Relaxed structures: GeSi3

The amount of P in GeSi3 was varied, by putting it in place of one Ge atom in cells of 32 and 16 atoms. In each cell the atoms and the lattice relaxed.

P substituting for Ge in GeSi3 (C2/m), 12.5% P, relaxed in LDA (GPAW):
32
Lattice="5.2182 -1.9271 6.547 6.3794 5.7749 -0.0031 -7.5426 1.9252 6.5505" pbc="T T T"
Si 1.76 1.907 1.4
Si 4.062 1.936 1.795
Si 4.031 5.778 1.797
Ge -1.767 1.919 3.065
Ge 4.594 3.86 3.065
Ge 0.621 1.92 3.488
Ge 6.986 3.847 3.466
Si 1.189 -0.005 4.761
Si 1.179 3.846 4.771
Si -2.912 1.951 5.143
Si 3.483 -0.003 5.173
Si 3.469 3.847 5.158
Si 10.424 3.834 6.338
Si -2.302 3.858 6.345
Si 4.052 5.786 6.322
Si 4.045 1.926 6.358
Si -6.404 1.94 6.726
Si 6.36 1.889 6.739
Si -0.024 0.001 6.768
Si -0.006 3.861 6.788
Si 6.965 3.83 7.913
Si 0.611 5.808 7.934
Si 0.568 1.923 7.99
Si 2.907 5.773 8.344
Si 2.869 1.92 8.376
Ge -2.918 1.93 9.622
Ge 3.444 3.85 9.613
P -0.544 1.921 10.032
Ge 5.834 3.845 10.015
Si 0.01 0.035 11.258
Si -0.003 3.808 11.26
Si 2.295 3.831 11.688

P substituting for Ge in GeSi3 (C2/m), 25% P, relaxed in LDA (GPAW):
16
Lattice="-6.3386 1.9435 0.0187 1.1551 3.8318 -6.5412 1.18 -3.8598 -6.5532" pbc="T T T"
Si 0.034 -0.017 -11.289
Ge 0.593 1.908 -10.018
Ge -3.392 -0.009 -9.614
Si -2.849 1.94 -8.354
Si -0.568 -1.95 -7.946
Si -0.553 1.931 -7.931
Si -0.023 -0.014 -6.758
Si 0.011 3.842 -6.739
Si -4.019 -1.935 -6.329
Si -4.042 1.936 -6.326
Si -3.449 -0.008 -5.123
Si -3.435 3.853 -5.137
Si -1.149 0.006 -4.726
Ge -0.613 1.927 -3.471
P -4.542 0.01 -3.045
Si -4.034 1.905 -1.797
